Computed properties of AuAgO8Br2 (R3m)

The starting structure is that of AgO4Cl (F-43m), with Cl replaced by Br and half of the Ag replaced by Au in one ordered arrangement.

VASP relaxed the cell in PBE+D3(BJ), with PBE PAW potentials (O, Br, Ag, Au), a 520 eV cutoff, Gaussian smearing of 0.02 eV. A copy was also relaxed with the machine-learned potential MACE-MPA-0+D3(BJ).

Computing times, on virtual CPUs of a shared server
Method | k-points | One run
PBE+D3(BJ) (VASP) | 4×4×4 | 4.3 min on 1 CPU
r2SCAN+D3(BJ) (VASP) | 4×4×4 | 15 min on 2 CPUs
MACE-MPA-0+D3(BJ) | n/a | under 1 s on 1 CPU
One run is the wall time to compute the 12-atom cell from scratch, at fixed geometry with those k-points, plus any analysis of its bands, orbitals and charges, which differs between methods.

A machine-learned potential finds that this structure, once disturbed, distorts and gains at least 76 meV per atom. The formation energy's elemental references include the Br2 molecule.

Method | Formation energy (eV/atom) | Volume per atom (Å³) | Highest TO phonon at Γ (cm⁻¹)
PBE+D3(BJ) | 0.426 | 26.05 | n/a
MACE-MPA-0+D3(BJ) | 0.294 | 26.73 | 790

It has no band gap in PBE+D3(BJ). In GPAW, PBE+D3(BJ) gives a formation energy of 0.536 eV/atom. Local-orbital LDA in the program SIESTA disagrees on the volume per atom, giving 23.78 Å³.

At 0 K, local-orbital LDA in the program SIESTA finds it unstable, with imaginary vibration at the zone centre (down to 80i cm⁻¹). In PBE+D3(BJ) it is unstable against its elements.

Trigonal, R3m (No. 160, hexagonal axes), with a = 6.417 Å, c = 26.301 Å
O 9b (0.1475, 0.2951, 0.0044), 3a (0, 0, 0.4247), 9b (0.0543, 0.5272, 0.1774), 3a (0, 0, 0.9190)
Br 3a (0, 0, 0.9813), 3a (0, 0, 0.4871)
Ag 3a (0, 0, 0.8225)
Au 3a (0, 0, 0.3199)

Ag has 4 O at 2.23 to 2.54 Å; Au has 4 O at 2.12 to 2.76 Å; Br has 4 O at 1.64 to 1.75 Å.